Relaxed structures: Zr4ZnGaC2

In Zr4ZnGaC2, one Zr atom in 16 (site 1 of 2) was replaced by Nb or Ta. All runs used one cell of 32 atoms, in which the atoms and the lattice relaxed.

Zr4ZnGaC2 (P-6m2), relaxed in r2SCAN:
{"group": "P-6m2", "cell": {"a": 3.323, "c": 14.257}, "sites": [["C", "2h", "1/3", "2/3", 0.2517], ["Ga", "1f", "2/3", "1/3", 0.5], ["Zn", "1a", 0, 0, 0], ["Zr", "2g", 0, 0, 0.3406], ["Zr", "2i", "2/3", "1/3", 0.1622]]}

Zr4ZnGaC2 (P-6m2), relaxed in r2SCAN+D3(BJ)-ATM:
{"group": "P-6m2", "cell": {"a": 3.312, "c": 14.203}, "sites": [["C", "2h", "1/3", "2/3", 0.2512], ["Ga", "1f", "2/3", "1/3", 0.5], ["Zn", "1a", 0, 0, 0], ["Zr", "2g", 0, 0, 0.3404], ["Zr", "2i", "2/3", "1/3", 0.1613]]}

Zr4ZnGaC2 (P-6m2), relaxed in HSE06:
{"group": "P-6m2", "cell": {"a": 3.307, "c": 14.418}, "sites": [["C", "2i", "2/3", "1/3", 0.2529], ["Ga", "1d", "1/3", "2/3", 0.5], ["Zn", "1a", 0, 0, 0], ["Zr", "2g", 0, 0, 0.34], ["Zr", "2h", "1/3", "2/3", 0.1653]]}

Nb substituting for Zr (site 1 of 2) in Zr4ZnGaC2 (P-6m2), 1 in 16, relaxed in r2SCAN:
{"group": "P3m1", "cell": {"a": 6.628, "c": 14.179}, "sites": [["C", "1b", "1/3", "2/3", 0.254], ["C", "1b", "1/3", "2/3", 0.7458], ["C", "3d", 0.3274, 0.1637, 0.254], ["C", "3d", 0.3343, 0.1671, 0.7479], ["Ga", "1c", "2/3", "1/3", 0.5007], ["Ga", "3d", 0.1471, 0.2943, 0.4967], ["Nb", "1a", 0, 0, 0.3324], ["Zn", "1a", 0, 0, 0.0003], ["Zn", "3d", 0.5089, 0.0178, 0.0011], ["Zr", "1a", 0, 0, 0.6626], ["Zr", "1c", "2/3", "1/3", 0.1673], ["Zr", "1c", "2/3", "1/3", 0.8357], ["Zr", "3d", 0.0002, 0.5001, 0.6565], ["Zr", "3d", 0.001, 0.5005, 0.3441], ["Zr", "3d", 0.1672, 0.3343, 0.1622], ["Zr", "3d", 0.1676, 0.3352, 0.8378]]}

Nb substituting for Zr (site 1 of 2) in Zr4ZnGaC2 (P-6m2), 1 in 16, relaxed in PBEsol:
{"group": "P3m1", "cell": {"a": 6.56, "c": 14.095}, "sites": [["C", "1b", "1/3", "2/3", 0.253], ["C", "1b", "1/3", "2/3", 0.7466], ["C", "3d", 0.3278, 0.1639, 0.2536], ["C", "3d", 0.3343, 0.1671, 0.7483], ["Ga", "1c", "2/3", "1/3", 0.5008], ["Ga", "3d", 0.1495, 0.299, 0.4968], ["Nb", "1a", 0, 0, 0.3326], ["Zn", "1a", 0, 0, 0.0003], ["Zn", "3d", 0.5077, 0.0154, 0.001], ["Zr", "1a", 0, 0, 0.6624], ["Zr", "1c", "2/3", "1/3", 0.1668], ["Zr", "1c", "2/3", "1/3", 0.8362], ["Zr", "3d", 0.0006, 0.5003, 0.6573], ["Zr", "3d", 0.0011, 0.5005, 0.3432], ["Zr", "3d", 0.1671, 0.3341, 0.162], ["Zr", "3d", 0.1675, 0.3351, 0.8381]]}

Nb substituting for Zr (site 1 of 2) in Zr4ZnGaC2 (P-6m2), 1 in 16, relaxed in r2SCAN+D3(BJ)-ATM:
{"group": "P3m1", "cell": {"a": 6.61, "c": 14.116}, "sites": [["C", "1b", "1/3", "2/3", 0.2537], ["C", "1b", "1/3", "2/3", 0.746], ["C", "3d", 0.3275, 0.1637, 0.2538], ["C", "3d", 0.3343, 0.1671, 0.7481], ["Ga", "1c", "2/3", "1/3", 0.5007], ["Ga", "3d", 0.1472, 0.2945, 0.4968], ["Nb", "1a", 0, 0, 0.3325], ["Zn", "1a", 0, 0, 0.0003], ["Zn", "3d", 0.5089, 0.0179, 0.0011], ["Zr", "1a", 0, 0, 0.6626], ["Zr", "1c", "2/3", "1/3", 0.1669], ["Zr", "1c", "2/3", "1/3", 0.8362], ["Zr", "3d", 0.0003, 0.5002, 0.6563], ["Zr", "3d", 0.001, 0.5005, 0.3443], ["Zr", "3d", 0.1672, 0.3343, 0.1615], ["Zr", "3d", 0.1676, 0.3352, 0.8386]]}

Nb substituting for Zr (site 1 of 2) in Zr4ZnGaC2 (P-6m2), 1 in 16, relaxed in HSE06:
{"group": "P3m1", "cell": {"a": 6.596, "c": 14.328}, "sites": [["C", "1b", "1/3", "2/3", 0.2554], ["C", "1b", "1/3", "2/3", 0.7444], ["C", "3d", 0.3277, 0.1639, 0.2555], ["C", "3d", 0.3344, 0.1672, 0.7464], ["Ga", "1c", "2/3", "1/3", 0.5009], ["Ga", "3d", 0.1499, 0.2999, 0.4968], ["Nb", "1a", 0, 0, 0.3333], ["Zn", "1a", 0, 0, 0.0002], ["Zn", "3d", 0.5029, 0.0058, 0.001], ["Zr", "1a", 0, 0, 0.6615], ["Zr", "1c", "2/3", "1/3", 0.1693], ["Zr", "1c", "2/3", "1/3", 0.8337], ["Zr", "3d", 0.0004, 0.5002, 0.3436], ["Zr", "3d", 0.1669, 0.3338, 0.166], ["Zr", "3d", 0.1674, 0.3348, 0.8341], ["Zr", "3d", 0.5001, 0.0003, 0.657]]}

Ta substituting for Zr (site 1 of 2) in Zr4ZnGaC2 (P-6m2), 1 in 16, relaxed in r2SCAN:
{"group": "P3m1", "cell": {"a": 6.626, "c": 14.165}, "sites": [["C", "1b", "1/3", "2/3", 0.2538], ["C", "1b", "1/3", "2/3", 0.7456], ["C", "3d", 0.3252, 0.1626, 0.2548], ["C", "3d", 0.3343, 0.1671, 0.7477], ["Ga", "1c", "2/3", "1/3", 0.5006], ["Ga", "3d", 0.1462, 0.2924, 0.4965], ["Ta", "1a", 0, 0, 0.332], ["Zn", "1a", 0, 0, 0.0002], ["Zn", "3d", 0.5108, 0.0216, 0.0013], ["Zr", "1a", 0, 0, 0.6627], ["Zr", "1c", "2/3", "1/3", 0.1684], ["Zr", "1c", "2/3", "1/3", 0.8352], ["Zr", "3d", 0.0002, 0.5001, 0.6561], ["Zr", "3d", 0.0014, 0.5007, 0.3444], ["Zr", "3d", 0.1675, 0.335, 0.1619], ["Zr", "3d", 0.1677, 0.3353, 0.8379]]}

Ta substituting for Zr (site 1 of 2) in Zr4ZnGaC2 (P-6m2), 1 in 16, relaxed in PBEsol:
{"group": "P3m1", "cell": {"a": 6.559, "c": 14.082}, "sites": [["C", "1b", "1/3", "2/3", 0.2529], ["C", "1b", "1/3", "2/3", 0.7465], ["C", "3d", 0.3261, 0.1631, 0.2542], ["C", "3d", 0.3342, 0.1671, 0.7481], ["Ga", "1c", "2/3", "1/3", 0.5007], ["Ga", "3d", 0.1487, 0.2974, 0.4967], ["Ta", "1a", 0, 0, 0.3323], ["Zn", "1a", 0, 0, 0.0002], ["Zn", "3d", 0.5099, 0.0198, 0.0012], ["Zr", "1a", 0, 0, 0.6625], ["Zr", "1c", "2/3", "1/3", 0.1678], ["Zr", "1c", "2/3", "1/3", 0.8357], ["Zr", "3d", 0.0007, 0.5003, 0.6569], ["Zr", "3d", 0.0016, 0.5008, 0.3435], ["Zr", "3d", 0.1673, 0.3347, 0.1617], ["Zr", "3d", 0.1676, 0.3352, 0.8382]]}

Ta substituting for Zr (site 1 of 2) in Zr4ZnGaC2 (P-6m2), 1 in 16, relaxed in r2SCAN+D3(BJ)-ATM:
{"group": "P3m1", "cell": {"a": 6.608, "c": 14.102}, "sites": [["C", "1b", "1/3", "2/3", 0.2536], ["C", "1b", "1/3", "2/3", 0.7458], ["C", "3d", 0.3254, 0.1627, 0.2545], ["C", "3d", 0.3343, 0.1672, 0.7479], ["Ga", "1c", "2/3", "1/3", 0.5006], ["Ga", "3d", 0.1463, 0.2925, 0.4966], ["Ta", "1a", 0, 0, 0.3321], ["Zn", "1a", 0, 0, 0.0002], ["Zn", "3d", 0.5107, 0.0215, 0.0012], ["Zr", "1a", 0, 0, 0.6628], ["Zr", "1c", "2/3", "1/3", 0.1678], ["Zr", "1c", "2/3", "1/3", 0.8358], ["Zr", "3d", 0.0003, 0.5002, 0.6559], ["Zr", "3d", 0.0015, 0.5007, 0.3446], ["Zr", "3d", 0.1675, 0.335, 0.1612], ["Zr", "3d", 0.1677, 0.3354, 0.8386]]}

Ta substituting for Zr (site 1 of 2) in Zr4ZnGaC2 (P-6m2), 1 in 16, relaxed in HSE06:
{"group": "P3m1", "cell": {"a": 6.595, "c": 14.319}, "sites": [["C", "1b", "1/3", "2/3", 0.2553], ["C", "1b", "1/3", "2/3", 0.7443], ["C", "3d", 0.3261, 0.1631, 0.2561], ["C", "3d", 0.3344, 0.1672, 0.7462], ["Ga", "1c", "2/3", "1/3", 0.5007], ["Ga", "3d", 0.1494, 0.2988, 0.4968], ["Ta", "1a", 0, 0, 0.3332], ["Zn", "1a", 0, 0, 0.0001], ["Zn", "3d", 0.5044, 0.0088, 0.0011], ["Zr", "1a", 0, 0, 0.6616], ["Zr", "1c", "2/3", "1/3", 0.17], ["Zr", "1c", "2/3", "1/3", 0.8333], ["Zr", "3d", 0.0009, 0.5004, 0.3438], ["Zr", "3d", 0.1673, 0.3345, 0.1657], ["Zr", "3d", 0.1674, 0.3349, 0.8341], ["Zr", "3d", 0.5001, 0.0003, 0.6567]]}
